Relaxed structures: PrNiC2

In PrNiC2, every C atom was replaced by B or Si. Each began in the structure of PrNiC2, and the atoms and the lattice relaxed within its symmetry.

PrNiC2 (Amm2), spin-polarized, relaxed in PBEsol (our DFT code):
{"group": "Amm2", "cell": {"a": 3.728, "b": 4.507, "c": 5.975}, "sites": [["C", "4e", 0.5, 0.1531, 0.301], ["Ni", "2b", 0.5, 0, 0.6102], ["Pr", "2a", 0, 0, 0.0031]]}

PrNiC2 (Amm2), spin-polarized, relaxed in r2SCAN (VASP):
{"group": "Amm2", "cell": {"a": 3.886, "b": 4.536, "c": 6.053}, "sites": [["C", "4e", 0.5, 0.1501, 0.3014], ["Ni", "2b", 0.5, 0, 0.6111], ["Pr", "2a", 0, 0, 0.0014]]}

PrNiC2 (Amm2), spin-polarized, relaxed in MS-B86bl (VASP):
{"group": "Amm2", "cell": {"a": 3.863, "b": 4.533, "c": 6.084}, "sites": [["C", "4e", 0.5, 0.1508, 0.3022], ["Ni", "2b", 0.5, 0, 0.6104], ["Pr", "2a", 0, 0, 0.0005]]}

PrNiB2 (Amm2), spin-polarized, not the ground state, relaxed in r2SCAN (VASP):
{"group": "Amm2", "cell": {"a": 4.07, "b": 4.858, "c": 5.986}, "sites": [["B", "4e", 0.5, 0.1655, 0.2994], ["Ni", "2b", 0.5, 0, 0.6167], ["Pr", "2a", 0, 0, 0.9998]]}

PrNiB2 (Amm2), spin-polarized, not the ground state, relaxed in MS-B86bl (VASP):
{"group": "Amm2", "cell": {"a": 3.994, "b": 4.932, "c": 5.932}, "sites": [["B", "4e", 0.5, 0.1637, 0.2992], ["Ni", "2b", 0.5, 0, 0.6187], ["Pr", "2a", 0, 0, 0.9981]]}

PrNiSi2 (Amm2), spin-polarized, unstable to distortion according to a learned potential, relaxed in r2SCAN (VASP):
{"group": "Amm2", "cell": {"a": 4.353, "b": 5.853, "c": 6.495}, "sites": [["Ni", "2b", 0.5, 0, 0.6064], ["Pr", "2a", 0, 0, 0.0085], ["Si", "4e", 0.5, 0.1928, 0.3002]]}

PrNiB2 (Amm2), held on the lattice of PrNiC2, spin-polarized, relaxed in PBEsol (our DFT code):
{"group": "Amm2", "cell": {"a": 3.728, "b": 4.507, "c": 5.975}, "sites": [["B", "4e", 0.5, 0.1757, 0.3012], ["Ni", "2b", 0.5, 0, 0.6022], ["Pr", "2a", 0, 0, 0.0107]]}

PrNiB2 (Amm2), held on the lattice of PrNiC2, spin-polarized, relaxed in r2SCAN (VASP):
{"group": "Amm2", "cell": {"a": 3.886, "b": 4.536, "c": 6.053}, "sites": [["B", "4e", 0.5, 0.1746, 0.3009], ["Ni", "2b", 0.5, 0, 0.6047], ["Pr", "2a", 0, 0, 0.0089]]}
